Crystal record: CuNiCo2O4 (P2/m)

CuNiCo2O4 was built from PtCoO2 (R-3m) by replacing 50% of the Pt by Cu in an ordered pattern, then replacing Pt by Ni.

The geometry is from r2SCAN (VASP, 520 eV cutoff) under symmetry constraints. Values from PBEsol (VASP) and the machine-learned potential SevenNet-l3i5 follow a separate relaxation.

Computing times, on virtual CPUs of a shared Intel Xeon server
Method | k-points | One run
r2SCAN (VASP) | 8×13×6 | 3.7 min on 6 CPUs
PBEsol (VASP) | 8×13×6 | 2.2 min on 2 CPUs
SevenNet-l3i5 | n/a | under 1 s on 1 CPU
One run is the wall time to compute the 8-atom cell from scratch, at fixed geometry with those k-points, plus any analysis of its bands, orbitals and charges, which differs between methods.

The properties listed below are for a state with no moment on Co or Ni. Optical values are for the mean permittivity over polarisations, from direct transitions, broadened by 0.1 eV or more, and lack excitons, local fields and phonons. They have a k-mesh of their own (12×20×10), which can leave them a few per cent off. Free electrons have Gaussian fillings of 0.2 eV here, and an assumed damping of 0.1 eV. In tests on known metals, the reflectance of orange or red light was typically 5 points off, but up to 30 in coloured ones such as copper and gold. In tests on known crystals, the index and extinction at 193 nm were typically 0.1 off, and at times 0.6.

The crystal is monoclinic (P2/m). Its primitive cell in POSCAR format:
CuNiCo2O4
1.0
0 -4.8923 0.0028
-2.8044 0 0
0 1.6339 -5.6229
O Co Cu Ni
4 2 1 1
Direct
0.1097 0.5 0.8272
0.6081 0 0.8236
0.3919 0 0.1764
0.8903 0.5 0.1728
0 0 0
0.5 0.5 0
0 0.5 0.5
0.5 0 0.5

Formation energy (eV/atom): r2SCAN gives −1.095, PBEsol gives −0.936
Volume per atom (Å³): r2SCAN gives 9.64, PBEsol gives 9.49, SevenNet-l3i5 gives 11.15
Reflectance at 589 nm (%): r2SCAN gives 39.1, PBEsol gives 48.4
Refractive index at 589 nm: r2SCAN gives 3.09, PBEsol gives 2.89
Extinction coefficient at 193 nm: r2SCAN gives 1.48, PBEsol gives 1.96
Bulk modulus (GPa): SevenNet-l3i5 gives 95

It has no band gap in r2SCAN. In GPAW, PBEsol gives an extinction coefficient at 193 nm of 1.62 (while in VASP it gives 1.96). PBEsol+DMFT in the program w2dynamics has no result, as its Monte Carlo chains stayed in different states.

At 0 K, SevenNet-l3i5 finds no imaginary vibration in a supercell of 32 atoms.